Tetragonal LiMnRhF6 from first principles

The starting structure is that of LiZnRhF6 (P42nm), with Zn replaced by Mn.

VASP relaxed the atoms and the lattice in PBE+U, with PBE PAW potentials (Li_sv, F, Mn_pv, Rh_pv), a 520 eV cutoff, Gaussian smearing of 0.05 eV, U = 3.9 eV on Mn d and 5×5×3 k-points along the computed cell's own vectors. r2SCAN was run once at that geometry, with no U, from the same starting spins. The spins are collinear and spin–orbit coupling is left out, so no moment has an orbital part. An atom's moment is the part within a sphere round it, so the atoms' moments needn't add up to the cell's. In a test, such moments on V to Ni lay typically 0.2 to 0.4 μB from measured ordered moments. In a test, a search of spin orders like the one below ended with antiparallel spins for three in four known antiferromagnets, and with parallel ones for seven in eight ferromagnets.

Computing times, on virtual CPUs of a shared Intel Xeon server
Method | k-points | Work | Runs | Total CPU time
PBE+U (VASP) | 5×5×3 | 1 cell of 18 atoms, relaxed | 3 | 31 min
r2SCAN (VASP) | 5×5×3 | 1 cell of 18 atoms, fixed geometry | 1 | 41 min
A total includes any relaxation, mostly from another method's geometry, and further runs for band edges, spin states, other properties or references, whose cells and meshes can differ.

The PBE+U formation energy is against the pure elements, each relaxed by the same method but with no U on Mn. It includes the fitted corrections of Wang et al. (2021) that the Materials Project uses: −0.462 eV for each F and −1.668 eV for each Mn. In a test on known compounds, such values lay typically 0.05 eV per atom from measured enthalpies, and over 0.18 in one case of ten. It doesn't show whether the crystal is stable against other compounds.

The crystal is tetragonal (P42nm). Its 18-atom cell in extended XYZ format, in Å:
18
Lattice="4.8183 0 0 0 4.8183 0 0 0 9.5701" pbc="T T T"
Li 2.409 2.409 4.782
Li 0 0 9.567
F 0.935 3.883 4.703
F 3.883 0.935 4.703
F 1.474 1.474 9.488
F 3.345 3.345 9.488
F 0.908 3.91 1.641
F 3.91 0.908 1.641
F 1.501 1.501 6.426
F 3.317 3.317 6.426
F 3.83 0.988 8.003
F 0.988 3.83 8.003
F 3.397 3.397 3.218
F 1.421 1.421 3.218
Mn 2.409 2.409 1.618
Mn 0 0 6.403
Rh 2.409 2.409 7.972
Rh 0 0 3.187

Spin moments in μB, in the same order of atoms:
PBE+U: 0.00 0.00 0.02 0.02 0.02 0.02 0.01 0.01 0.01 0.01 0.02 0.02 0.02 0.02 4.66 4.66 0.05 0.05
r2SCAN: 0.00 0.00 0.02 0.02 0.02 0.02 0.02 0.02 0.02 0.02 0.02 0.02 0.02 0.02 4.59 4.59 0.08 0.08

Net spin moment of the 18-atom cell: PBE+U gives 10.00 μB, r2SCAN gives 10.00 μB
Formation energy: PBE+U gives −2.562 eV/atom
Volume: PBE+U gives 12.34 Å³ per atom

In PBE+U the state given has parallel spins, and a gap at the computed k-points. Its spins started with sizes of 5 μB on Mn and 1 μB on Rh. The crystal was first relaxed from a start with parallel spins, and one other pattern of signs was then tried at that geometry. The first state is the one given. The other had antiparallel spins that cancel, and lay within 1 meV per atom of Mn of it, above or below. So small a difference leaves the true order open. The relaxation kept the symmetry of the atoms and their starting spins. Any distortions of under 0.02 Å were then averaged out.